CoNiZnGe (F-43m)

The starting structure is a calculated one from the Alexandria database (agm001286769).

How was it computed?
r2SCAN: meta-GGA DFT (our DFT code), gave the structure
HSE06: hybrid DFT (our DFT code), at the r2SCAN geometry
PBEsol: plane-wave DFT (our DFT code), relaxed for itself
MACE-MPA-0: machine-learned potential, relaxed for itself

Computing times, on virtual CPUs of a shared AMD EPYC server
Method | k-points | One run
r2SCAN (our DFT code) | 11×11×11 | 52 s on 1 CPU
r2SCAN (VASP) | 11×11×11 | not given
PBEsol (our DFT code) | 11×11×11 | 39 s on 1 CPU
r2SCAN+rVV10 (our DFT code) | 11×11×11 | 38 s on 1 CPU
HSE06 (our DFT code) | 10×10×10 | 67 s on 8 CPUs
HSE12s (our DFT code) | 10×10×10 | 55 s on 8 CPUs
MACE-MPA-0 | n/a | under 1 s on 1 CPU
PBEsol+DMFT (w2dynamics) | 10×10×10 | not given
One run is the wall time to compute the 4-atom cell from scratch, at fixed geometry with those k-points, plus any analysis of its bands, orbitals and charges, which differs between methods. DMFT's k-points and times are for primitive cells, which can have fewer atoms, and one run covers its bands and all the iterations of its loop.

r2SCAN tends to overstate a metal's moments. The Fermi velocity is from interpolated bands, which at times puts it 10 to 20% too low. HSE06 tends to make a metal's bands too wide and its moments too large, so a GGA is often nearer to measurement. The density of states is a broadened average over interpolated bands, and can be 20% or more from the value at the Fermi level itself. The spins were started parallel, and another order may lie lower.

What does the calculation predict?
Property | r2SCAN | HSE06 | PBEsol | MACE-MPA-0
Formation energy (eV/atom) | −0.133 | n/a | −0.215 | −0.169
Spin moment per atom (μB) | 0.36 | 0.42 | 0.17 | n/a
Volume per atom (Å³) | 11.84 | n/a | 11.55 | 12.12
Bulk modulus (GPa) | n/a | n/a | 187 | 167
Density of states at E_F (states/eV per atom) | 0.26 | 0.21 | 0.70 | n/a
Shear modulus (GPa) | n/a | n/a | 30 | 38
Highest phonon at Γ (cm⁻¹) | n/a | n/a | 234 | 197
Mean Fermi velocity (10⁵ m/s) | 7.8 | n/a | 3.7 | n/a

It has no band gap in r2SCAN. It has none in HSE06 or HSE12s either. Dynamical mean-field theory (PBEsol+DMFT in w2dynamics; U = 7.3 eV and J = 0.88 eV on Co d; U = 8.5 eV and J = 0.93 eV on Ni d) describes the paramagnet at 600 K. Such results depend on U and J. The paramagnet is a Fermi liquid. It has a mass enhancement of 1.5 and no large unscreened d moment.

What is known of its stability?
At 0 K, PBEsol finds no imaginary vibration at the zone centre.

Where are the atoms?
The crystal is cubic (F-43m). Its primitive cell in extended XYZ format, in Å:
4
Lattice="0 2.8714 2.8714 2.8714 0 2.8714 2.8714 2.8714 0" pbc="T T T"
Co 0 0 0
Ni 2.871 2.871 2.871
Zn 4.307 4.307 4.307
Ge 1.436 1.436 1.436